Mo3S4Se2 (Cm)

The starting structure is that of MoS2 (R3m), with 1/3 of the S replaced by Se in one ordered arrangement.

Our DFT code relaxed the cell in PBE+D3(BJ), with our DFT code's soft PAW datasets, plane waves to 420 eV, Gaussian smearing of 0.02 eV. That geometry also served for the hybrid HSE06@PBE (GPAW). A copy was also relaxed with the machine-learned potential PET-MAD-S 1.6+D3(BJ).

Computing times, on virtual CPUs of a shared Intel Xeon (Granite Rapids) server
Method | k-points | One run
PBE+D3(BJ) (our DFT code) | 8×4×8 | 2 min on 2 CPUs
r2SCAN (our DFT code) | 8×4×8 | 2.9 min on 1 CPU
HSE06@PBE (GPAW) | 5×2×5 | not given
PET-MAD-S 1.6+D3(BJ) | n/a | under 1 s on 1 CPU
One run is the wall time to compute the 9-atom cell from scratch, at fixed geometry with those k-points, plus any analysis of its bands, orbitals and charges, which differs between methods.

The formation energy's elemental references include the S8 molecule.

Property | Method and value
Band gap (eV) | PBE+D3(BJ) gives 0.73, HSE06@PBE gives 1.19
Formation energy (eV/atom) | PBE+D3(BJ) gives −0.903, PET-MAD-S 1.6+D3(BJ) gives −0.960
Volume per atom (Å³) | PBE+D3(BJ) gives 18.01, PET-MAD-S 1.6+D3(BJ) gives 18.76
Bulk modulus (GPa) | PET-MAD-S 1.6+D3(BJ) gives 46

In PBE+D3(BJ) the gap is indirect.

At 0 K, PET-MAD-S 1.6+D3(BJ) finds no imaginary vibration in a supercell of 36 atoms.

The crystal is monoclinic (Cm). Its primitive cell in JSON:
{"lattice_angstrom": [[0.0, 3.1955, 0.0], [-2.8568, 0.0, 6.5423], [7.656, -1.5977, 0.2223]], "species": ["S", "S", "S", "S", "Se", "Se", "Mo", "Mo", "Mo"], "fractional": [[0.4983, 0.2524, 0.9966], [0.8323, 0.9226, 0.6646], [0.2766, 0.3083, 0.5533], [0.1635, 0.5902, 0.327], [0.6183, 0.9617, 0.2365], [0.9479, 0.6225, 0.8957], [0.9991, 0.0025, 0.9981], [0.3303, 0.6696, 0.6605], [0.6658, 0.3402, 0.3316]]}